Relaxed structures: Nb5IrRh4

Films of Nb5IrRh4 with (101) faces were cut to different thicknesses. Each has the bulk's composition, and bare surfaces. Indices refer to the conventional cell of the ordered crystal (P4/mmm). On the tetragonal axes of the simpler crystal in which Rh and Ir aren't told apart, (101) is of the type {501}. The in-plane lattice was held at the bulk's, and all atoms relaxed.

Nb5IrRh4 (P4/mmm), relaxed in r2SCAN+D3(BJ):
{"group": "P4/mmm", "cell": {"a": 2.837, "c": 19.199}, "sites": [["Ir", "1d", 0.5, 0.5, 0.5], ["Nb", "1a", 0, 0, 0], ["Nb", "2g", 0, 0, 0.1995], ["Nb", "2g", 0, 0, 0.3996], ["Rh", "2h", 0.5, 0.5, 0.1], ["Rh", "2h", 0.5, 0.5, 0.299]]}

The (101) surface of Nb5IrRh4 (P4/mmm), 5.6 Å film, relaxed in r2SCAN:
20
Lattice="19.4951 0 0 0 2.8509 0 0 0 18.0416" pbc="T T F"
Nb 11.716 0 6.598
Rh 1.656 1.425 6.632
Rh 5.605 1.425 6.902
Nb 14.946 0 7.372
Nb 19.163 0 7.764
Ir 9.876 1.425 7.811
Nb 3.451 0 8.052
Nb 7.504 0 8.091
Rh 12.847 1.425 8.463
Rh 16.868 1.425 8.656
Rh 1.381 1.425 9.386
Rh 5.402 1.425 9.579
Nb 10.745 0 9.951
Nb 14.798 0 9.989
Ir 8.373 1.425 10.23
Nb 18.581 0 10.278
Nb 3.303 0 10.67
Rh 12.644 1.425 11.14
Nb 6.533 0 11.444
Rh 16.593 1.425 11.41

The (101) surface of Nb5IrRh4 (P4/mmm), 5.6 Å film, relaxed in PBEsol:
20
Lattice="19.395 0 0 0 2.831 0 0 0 18.0416" pbc="T T F"
Rh 1.601 1.415 6.598
Nb 11.78 0 6.726
Rh 5.582 1.415 6.814
Nb 14.83 0 7.416
Nb 19.052 0 7.761
Nb 3.42 0 7.936
Ir 9.87 1.415 7.851
Nb 7.494 0 8.029
Rh 12.81 1.415 8.62
Rh 16.762 1.415 8.696
Rh 1.393 1.415 9.345
Rh 5.346 1.415 9.422
Nb 10.661 0 10.013
Nb 14.735 0 10.106
Ir 8.286 1.415 10.191
Nb 18.498 0 10.28
Nb 3.325 0 10.626
Rh 12.573 1.415 11.227
Nb 6.376 0 11.316
Rh 16.554 1.415 11.443

The (101) surface of Nb5IrRh4 (P4/mmm), 8.4 Å film, relaxed in r2SCAN:
30
Lattice="19.4951 0 0 0 2.8509 0 0 0 20.8423" pbc="T T F"
Nb 11.302 0 6.574
Rh 1.826 1.425 6.724
Nb 15.288 0 7.127
Rh 5.462 1.425 7.263
Ir 9.283 1.425 7.629
Nb 19.251 0 7.772
Rh 13.134 1.425 7.965
Nb 3.447 0 8.264
Rh 17.027 1.425 8.608
Nb 7.207 0 8.755
Nb 11.013 0 9.177
Rh 1.361 1.425 9.428
Nb 14.825 0 9.669
Rh 5.106 1.425 9.982
Nb 18.664 0 10.421
Ir 8.917 1.425 10.421
Rh 12.727 1.425 10.86
Nb 3.009 0 11.173
Rh 16.472 1.425 11.414
Nb 6.821 0 11.665
Nb 10.626 0 12.087
Rh 0.807 1.425 12.235
Nb 14.387 0 12.578
Rh 4.699 1.425 12.877
Nb 18.077 0 13.071
Ir 8.55 1.425 13.213
Rh 12.372 1.425 13.579
Nb 2.545 0 13.716
Rh 16.007 1.425 14.118
Nb 6.531 0 14.268

The (101) surface of Nb5IrRh4 (P4/mmm), 8.4 Å film, relaxed in PBEsol:
30
Lattice="19.395 0 0 0 2.831 0 0 0 20.8423" pbc="T T F"
Nb 11.271 0 6.603
Rh 1.793 1.415 6.738
Nb 15.203 0 7.156
Rh 5.424 1.415 7.272
Ir 9.266 1.415 7.655
Nb 19.126 0 7.767
Rh 13.07 1.415 8.017
Nb 3.414 0 8.263
Rh 16.928 1.415 8.641
Nb 7.174 0 8.749
Nb 10.967 0 9.221
Rh 1.332 1.415 9.414
Nb 14.754 0 9.708
Rh 5.077 1.415 9.962
Nb 18.569 0 10.421
Ir 8.871 1.415 10.421
Rh 12.665 1.415 10.881
Nb 2.988 0 11.134
Rh 16.41 1.415 11.428
Nb 6.775 0 11.621
Nb 10.568 0 12.093
Rh 0.814 1.415 12.201
Nb 14.328 0 12.579
Rh 4.672 1.415 12.825
Nb 18.012 0 13.075
Ir 8.476 1.415 13.187
Rh 12.318 1.415 13.57
Nb 2.539 0 13.687
Rh 15.949 1.415 14.104
Nb 6.471 0 14.239

The (101) surface of Nb5IrRh4 (P4/mmm), 11.2 Å film, relaxed in r2SCAN:
40
Lattice="19.4951 0 0 0 2.8509 0 0 0 23.643" pbc="T T F"
Nb 11.386 0 6.561
Rh 1.85 1.425 6.76
Nb 15.289 0 7.199
Rh 5.339 1.425 7.16
Ir 9.308 1.425 7.51
Nb 19.292 0 7.789
Rh 13.15 1.425 8.034
Nb 3.455 0 8.34
Nb 7.179 0 8.386
Rh 17.046 1.425 8.619
Nb 10.918 0 9.139
Rh 1.374 1.425 9.452
Nb 14.854 0 9.803
Rh 5.37 1.425 9.964
Ir 8.623 1.425 10.276
Nb 18.652 0 10.476
Rh 12.636 1.425 10.832
Nb 3.148 0 11.149
Rh 16.51 1.425 11.497
Nb 6.899 0 11.802
Nb 10.519 0 11.841
Rh 0.908 1.425 12.146
Nb 14.271 0 12.494
Rh 4.783 1.425 12.811
Nb 18.261 0 13.167
Ir 8.796 1.425 13.367
Rh 12.048 1.425 13.679
Nb 2.565 0 13.84
Rh 16.045 1.425 14.191
Nb 6.501 0 14.504
Rh 0.372 1.425 15.024
Nb 10.239 0 15.257
Nb 13.963 0 15.303
Rh 4.268 1.425 15.609
Nb 17.621 0 15.854
Ir 8.11 1.425 16.133
Nb 2.129 0 16.444
Rh 12.079 1.425 16.483
Rh 15.568 1.425 16.883
Nb 6.032 0 17.082

The (101) surface of Nb5IrRh4 (P4/mmm), 11.2 Å film, relaxed in PBEsol:
40
Lattice="19.395 0 0 0 2.831 0 0 0 23.643" pbc="T T F"
Nb 11.311 0 6.637
Rh 1.753 1.415 6.74
Nb 15.202 0 7.219
Rh 5.38 1.415 7.233
Ir 9.269 1.415 7.631
Nb 19.12 0 7.774
Rh 13.079 1.415 8.09
Nb 3.394 0 8.242
Nb 7.158 0 8.57
Rh 16.938 1.415 8.668
Nb 10.917 0 9.233
Rh 1.339 1.415 9.408
Nb 14.79 0 9.811
Rh 5.151 1.415 9.939
Ir 8.709 1.415 10.373
Nb 18.563 0 10.472
Rh 12.635 1.415 10.898
Nb 3.037 0 11.122
Rh 16.443 1.415 11.518
Nb 6.791 0 11.701
Nb 10.538 0 11.942
Rh 0.885 1.415 12.125
Nb 14.292 0 12.521
Rh 4.694 1.415 12.745
Nb 18.161 0 13.171
Ir 8.619 1.415 13.27
Rh 12.178 1.415 13.704
Nb 2.539 0 13.832
Rh 15.99 1.415 14.235
Nb 6.412 0 14.41
Rh 0.391 1.415 14.975
Nb 10.171 0 15.073
Nb 13.935 0 15.401
Rh 4.249 1.415 15.553
Nb 17.604 0 15.869
Ir 8.06 1.415 16.012
Nb 2.127 0 16.424
Rh 11.949 1.415 16.41
Rh 15.576 1.415 16.903
Nb 6.018 0 17.006

The (101) surface of Nb5IrRh4 (P4/mmm), 11.2 Å film, relaxed in r2SCAN+D3(BJ):
40
Lattice="19.4061 0 0 0 2.8372 0 0 0 23.643" pbc="T T F"
Nb 11.341 0 6.563
Rh 1.85 1.419 6.766
Nb 15.221 0 7.199
Rh 5.307 1.419 7.151
Ir 9.259 1.419 7.507
Nb 19.199 0 7.792
Rh 13.09 1.419 8.051
Nb 3.444 0 8.361
Nb 7.139 0 8.385
Rh 16.968 1.419 8.634
Nb 10.862 0 9.143
Rh 1.366 1.419 9.458
Nb 14.786 0 9.81
Rh 5.353 1.419 9.972
Ir 8.579 1.419 10.273
Nb 18.568 0 10.481
Rh 12.576 1.419 10.832
Nb 3.135 0 11.152
Rh 16.433 1.419 11.499
Nb 6.871 0 11.809
Nb 10.467 0 11.834
Rh 0.905 1.419 12.144
Nb 14.203 0 12.491
Rh 4.763 1.419 12.811
Nb 18.176 0 13.162
Ir 8.76 1.419 13.37
Rh 11.985 1.419 13.671
Nb 2.553 0 13.833
Rh 15.973 1.419 14.185
Nb 6.477 0 14.5
Rh 0.371 1.419 15.009
Nb 10.2 0 15.258
Nb 13.895 0 15.282
Rh 4.248 1.419 15.592
Nb 17.546 0 15.851
Ir 8.079 1.419 16.136
Nb 2.117 0 16.444
Rh 12.031 1.419 16.492
Rh 15.489 1.419 16.877
Nb 5.998 0 17.08
